Relaxed structures: Pt3Ag

The amount of Pb in Pt3Ag was varied, by putting it in place of one Ag atom in cells of 32 and 16 atoms. In each cell the atoms and the lattice relaxed.

Pt3Ag (Pm-3m), relaxed in SCAN (VASP):
{"group": "Pm-3m", "cell": {"a": 3.93}, "sites": [["Ag", "1a", 0, 0, 0], ["Pt", "3c", 0, 0.5, 0.5]]}

Pb substituting for Ag in Pt3Ag (Pm-3m), 12.5% Pb, relaxed in r2SCAN (VASP):
{"group": "Pm-3m", "cell": {"a": 7.974}, "sites": [["Ag", "1b", 0.5, 0.5, 0.5], ["Ag", "3c", 0, 0.5, 0.5], ["Ag", "3d", 0, 0, 0.5], ["Pb", "1a", 0, 0, 0], ["Pt", "12i", 0, 0.2529, 0.2529], ["Pt", "12j", 0.2509, 0.2509, 0.5]]}

Pb substituting for Ag in Pt3Ag (Pm-3m), 12.5% Pb, relaxed in PBEsol (VASP):
{"group": "Pm-3m", "cell": {"a": 7.908}, "sites": [["Ag", "1b", 0.5, 0.5, 0.5], ["Ag", "3c", 0, 0.5, 0.5], ["Ag", "3d", 0, 0, 0.5], ["Pb", "1a", 0, 0, 0], ["Pt", "12i", 0, 0.2529, 0.2529], ["Pt", "12j", 0.2509, 0.2509, 0.5]]}

Pb substituting for Ag in Pt3Ag (Pm-3m), 25% Pb, relaxed in r2SCAN (VASP):
{"group": "Im-3m", "cell": {"a": 8.009}, "sites": [["Ag", "6b", 0, 0, 0.5], ["Pb", "2a", 0, 0, 0], ["Pt", "24h", 0, 0.2518, 0.2518]]}

Pb substituting for Ag in Pt3Ag (Pm-3m), 25% Pb, relaxed in PBEsol (VASP):
{"group": "Im-3m", "cell": {"a": 7.944}, "sites": [["Ag", "6b", 0, 0, 0.5], ["Pb", "2a", 0, 0, 0], ["Pt", "24h", 0, 0.252, 0.252]]}

Pb substituting for Ag in Pt3Ag (Pm-3m), 25% Pb, relaxed in SCAN (VASP):
{"group": "Im-3m", "cell": {"a": 7.925}, "sites": [["Ag", "6b", 0, 0, 0.5], ["Pb", "2a", 0, 0, 0], ["Pt", "24h", 0, 0.2519, 0.2519]]}
